Relaxed structures: MnAl6Sn2

In MnAl6Sn2, every Sn atom was replaced by Ga or Ge. Each began in the structure of MnAl6Sn2, and the atoms and the lattice relaxed within its symmetry.

MnAl6Sn2 (P-62m), spin-polarized, relaxed in PBEsol (VASP):
{"group": "P-62m", "cell": {"a": 7.257, "c": 3.573}, "sites": [["Al", "3f", 0, 0.3413, 0], ["Al", "3g", 0, 0.7679, 0.5], ["Mn", "1a", 0, 0, 0], ["Sn", "2d", "1/3", "2/3", 0.5]]}

MnAl6Sn2 (P-62m), spin-polarized, relaxed in LDA (our DFT code):
{"group": "P-62m", "cell": {"a": 7.187, "c": 3.554}, "sites": [["Al", "3f", 0, 0.3407, 0], ["Al", "3g", 0, 0.7688, 0.5], ["Mn", "1a", 0, 0, 0], ["Sn", "2d", "1/3", "2/3", 0.5]]}

MnAl6Ga2 (P-62m), relaxed in PBEsol (VASP):
{"group": "P-62m", "cell": {"a": 7.104, "c": 3.183}, "sites": [["Al", "3f", 0, 0.3602, 0], ["Al", "3g", 0, 0.7387, 0.5], ["Ga", "2d", "1/3", "2/3", 0.5], ["Mn", "1a", 0, 0, 0]]}

MnAl6Ga2 (P-62m), relaxed in LDA (our DFT code):
{"group": "P-62m", "cell": {"a": 7.026, "c": 3.167}, "sites": [["Al", "3f", 0, 0.3601, 0], ["Al", "3g", 0, 0.7393, 0.5], ["Ga", "2d", "1/3", "2/3", 0.5], ["Mn", "1a", 0, 0, 0]]}

MnAl6Ge2 (P-62m), relaxed in PBEsol (VASP):
{"group": "P-62m", "cell": {"a": 6.878, "c": 3.458}, "sites": [["Al", "3f", 0, 0.3659, 0], ["Al", "3g", 0, 0.7464, 0.5], ["Ge", "2d", "1/3", "2/3", 0.5], ["Mn", "1a", 0, 0, 0]]}

MnAl6Ge2 (P-62m), relaxed in LDA (our DFT code):
{"group": "P-62m", "cell": {"a": 6.814, "c": 3.439}, "sites": [["Al", "3f", 0, 0.365, 0], ["Al", "3g", 0, 0.7472, 0.5], ["Ge", "2d", "1/3", "2/3", 0.5], ["Mn", "1a", 0, 0, 0]]}

MnAl6Ge2 (P-62m), held on the lattice of MnAl6Sn2, spin-polarized, relaxed in PBEsol (VASP):
{"group": "P-62m", "cell": {"a": 7.257, "c": 3.573}, "sites": [["Al", "3f", 0, 0.3545, 0], ["Al", "3g", 0, 0.7557, 0.5], ["Ge", "2d", "1/3", "2/3", 0.5], ["Mn", "1a", 0, 0, 0]]}

MnAl6Ge2 (P-62m), held on the lattice of MnAl6Sn2, spin-polarized, relaxed in LDA (our DFT code):
{"group": "P-62m", "cell": {"a": 7.186, "c": 3.555}, "sites": [["Al", "3f", 0, 0.3536, 0], ["Al", "3g", 0, 0.7565, 0.5], ["Ge", "2d", "1/3", "2/3", 0.5], ["Mn", "1a", 0, 0, 0]]}

MnAl6Ge2 (P-62m), held on the lattice of MnAl6Sn2, spin-polarized, relaxed in r2SCAN (our DFT code) (doubtful):
{"group": "P-62m", "cell": {"a": 7.248, "c": 3.65}, "sites": [["Al", "3f", 0, 0.3527, 0], ["Al", "3g", 0, 0.7541, 0.5], ["Ge", "2d", "1/3", "2/3", 0.5], ["Mn", "1a", 0, 0, 0]]}
